Relaxed structures: CoAgAl2

One point defect at a time was put into CoAgAl2: Ag vacancy; Al-on-Ag antisite; Co-on-Ag antisite. The perfect cell has 32 atoms. Its lattice was held, and the atoms relaxed.

CoAgAl2 (Fm-3m), relaxed in r2SCAN (VASP):
{"group": "Fm-3m", "cell": {"a": 6.011}, "sites": [["Ag", "4b", 0, 0, 0.5], ["Al", "8c", 0.25, 0.25, 0.25], ["Co", "4a", 0, 0, 0]]}

A neutral Ag vacancy in CoAgAl2 (Fm-3m), 32-atom cell, spin-polarized, relaxed in r2SCAN (VASP):
{"group": "Fm-3m", "cell": {"a": 12.022}, "sites": [["Ag", "4a", 0, 0, 0], ["Ag", "24d", 0, 0.25, 0.25], ["Al", "32f", 0.1143, 0.1143, 0.3857], ["Al", "32f", 0.1254, 0.1254, 0.1254], ["Co", "8c", 0.25, 0.25, 0.25], ["Co", "24e", 0, 0, 0.2483]]}

A neutral Ag vacancy in CoAgAl2 (Fm-3m), 32-atom cell, spin-polarized, relaxed in PBEsol (VASP):
{"group": "Fm-3m", "cell": {"a": 12.001}, "sites": [["Ag", "4a", 0, 0, 0], ["Ag", "24d", 0, 0.25, 0.25], ["Al", "32f", 0.1152, 0.1152, 0.3848], ["Al", "32f", 0.1265, 0.1265, 0.1265], ["Co", "8c", 0.25, 0.25, 0.25], ["Co", "24e", 0, 0, 0.2482]]}

A neutral Al-on-Ag antisite in CoAgAl2 (Fm-3m), 32-atom cell, relaxed in r2SCAN (VASP):
{"group": "Fm-3m", "cell": {"a": 12.022}, "sites": [["Ag", "4a", 0, 0, 0], ["Ag", "24d", 0, 0.25, 0.25], ["Al", "4b", 0, 0, 0.5], ["Al", "32f", 0.125, 0.125, 0.125], ["Al", "32f", 0.1254, 0.1254, 0.3746], ["Co", "8c", 0.25, 0.25, 0.25], ["Co", "24e", 0, 0, 0.257]]}

A neutral Al-on-Ag antisite in CoAgAl2 (Fm-3m), 32-atom cell, relaxed in PBEsol (VASP):
{"group": "Fm-3m", "cell": {"a": 12.001}, "sites": [["Ag", "4a", 0, 0, 0], ["Ag", "24d", 0, 0.25, 0.25], ["Al", "4b", 0, 0, 0.5], ["Al", "32f", 0.1249, 0.1249, 0.1249], ["Al", "32f", 0.1258, 0.1258, 0.3742], ["Co", "8c", 0.25, 0.25, 0.25], ["Co", "24e", 0, 0, 0.2569]]}

A neutral Co-on-Ag antisite in CoAgAl2 (Fm-3m), 32-atom cell, relaxed in r2SCAN (VASP):
{"group": "Fm-3m", "cell": {"a": 12.022}, "sites": [["Ag", "4a", 0, 0, 0], ["Ag", "24d", 0, 0.25, 0.25], ["Al", "32f", 0.1189, 0.1189, 0.3811], ["Al", "32f", 0.1251, 0.1251, 0.1251], ["Co", "4b", 0, 0, 0.5], ["Co", "8c", 0.25, 0.25, 0.25], ["Co", "24e", 0, 0, 0.2547]]}

A neutral Co-on-Ag antisite in CoAgAl2 (Fm-3m), 32-atom cell, relaxed in PBEsol (VASP):
{"group": "Fm-3m", "cell": {"a": 12.001}, "sites": [["Ag", "4a", 0, 0, 0], ["Ag", "24d", 0, 0.25, 0.25], ["Al", "32f", 0.1189, 0.1189, 0.3811], ["Al", "32f", 0.1252, 0.1252, 0.1252], ["Co", "4b", 0, 0, 0.5], ["Co", "8c", 0.25, 0.25, 0.25], ["Co", "24e", 0, 0, 0.2536]]}
